Relaxed structures: HfVO4

Hydrostatic pressure was applied to HfVO4. The atoms and the lattice relaxed at each pressure.

HfVO4 (P4/mmm), at 3 GPa, spin-polarized, relaxed in PBEsol (VASP):
{"group": "P4/mmm", "cell": {"a": 3.44, "c": 4.837}, "sites": [["Hf", "1a", 0, 0, 0], ["O", "4i", 0, 0.5, 0.2614], ["V", "1d", 0.5, 0.5, 0.5]]}

HfVO4 (P4/mmm), at 6 GPa, spin-polarized, relaxed in PBEsol (VASP):
{"group": "P4/mmm", "cell": {"a": 3.428, "c": 4.821}, "sites": [["Hf", "1a", 0, 0, 0], ["O", "4i", 0, 0.5, 0.2616], ["V", "1d", 0.5, 0.5, 0.5]]}

HfVO4 (P4/mmm), at 9 GPa, spin-polarized, relaxed in PBEsol (VASP):
{"group": "P4/mmm", "cell": {"a": 3.417, "c": 4.805}, "sites": [["Hf", "1a", 0, 0, 0], ["O", "4i", 0, 0.5, 0.2618], ["V", "1d", 0.5, 0.5, 0.5]]}

HfVO4 (P4/mmm), at 12 GPa, spin-polarized, relaxed in PBEsol (VASP):
{"group": "P4/mmm", "cell": {"a": 3.406, "c": 4.79}, "sites": [["Hf", "1a", 0, 0, 0], ["O", "4i", 0, 0.5, 0.262], ["V", "1d", 0.5, 0.5, 0.5]]}
